Relaxed structures: AcHBrI

In AcHBrI, one Br atom in 7 was replaced by S, Cl or Se. All runs used one cell of 28 atoms, in which the atoms and the lattice relaxed.

AcHBrI (R3m), relaxed in rev-vdW-DF2 (VASP):
{"group": "R3m", "cell": {"a": 4.319, "c": 22.24}, "sites": [["Ac", "3a", 0, 0, 0.9997], ["Br", "3a", 0, 0, 0.5785], ["H", "3a", 0, 0, 0.3343], ["I", "3a", 0, 0, 0.7682]]}

S substituting for Br in AcHBrI (R3m), 1 in 7, spin-polarized, relaxed in rev-vdW-DF2 (VASP):
{"group": "R3", "cell": {"a": 11.46, "c": 21.891}, "sites": [["Ac", "3a", 0, 0, 0.7136], ["Ac", "9b", 0.0477, 0.237, 0.3781], ["Ac", "9b", 0.1438, 0.7145, 0.7142], ["Br", "9b", 0.0473, 0.2358, 0.9581], ["Br", "9b", 0.1423, 0.7115, 0.2913], ["H", "3a", 0, 0, 0.049], ["H", "9b", 0.048, 0.2385, 0.7149], ["H", "9b", 0.141, 0.7153, 0.0489], ["I", "3a", 0, 0, 0.4823], ["I", "9b", 0.0479, 0.2372, 0.1509], ["I", "9b", 0.1431, 0.7145, 0.4828], ["S", "3a", 0, 0, 0.3026]]}

Cl substituting for Br in AcHBrI (R3m), 1 in 7, relaxed in rev-vdW-DF2 (VASP):
{"group": "R3", "cell": {"a": 11.418, "c": 22.131}, "sites": [["Ac", "3a", 0, 0, 0.5723], ["Ac", "9b", 0.0481, 0.8099, 0.2385], ["Ac", "9b", 0.1438, 0.43, 0.5724], ["Br", "9b", 0.0476, 0.8089, 0.6604], ["Br", "9b", 0.1434, 0.4285, 0.9936], ["Cl", "3a", 0, 0, 0.9844], ["H", "3a", 0, 0, 0.2373], ["H", "9b", 0.0476, 0.809, 0.904], ["H", "9b", 0.1423, 0.4285, 0.2377], ["I", "3a", 0, 0, 0.8027], ["I", "9b", 0.0484, 0.8101, 0.4701], ["I", "9b", 0.143, 0.4285, 0.8028]]}

Se substituting for Br in AcHBrI (R3m), 1 in 7, spin-polarized, relaxed in rev-vdW-DF2 (VASP):
{"group": "R3", "cell": {"a": 11.462, "c": 21.926}, "sites": [["Ac", "3a", 0, 0, 0.5712], ["Ac", "9b", 0.0473, 0.8098, 0.238], ["Ac", "9b", 0.1426, 0.4278, 0.5737], ["Br", "9b", 0.0448, 0.8098, 0.6605], ["Br", "9b", 0.1445, 0.4315, 0.9937], ["H", "3a", 0, 0, 0.2361], ["H", "9b", 0.0485, 0.8089, 0.904], ["H", "9b", 0.143, 0.428, 0.2369], ["I", "3a", 0, 0, 0.8042], ["I", "9b", 0.0478, 0.8092, 0.4691], ["I", "9b", 0.1438, 0.4295, 0.8012], ["Se", "3a", 0, 0, 0.9927]]}
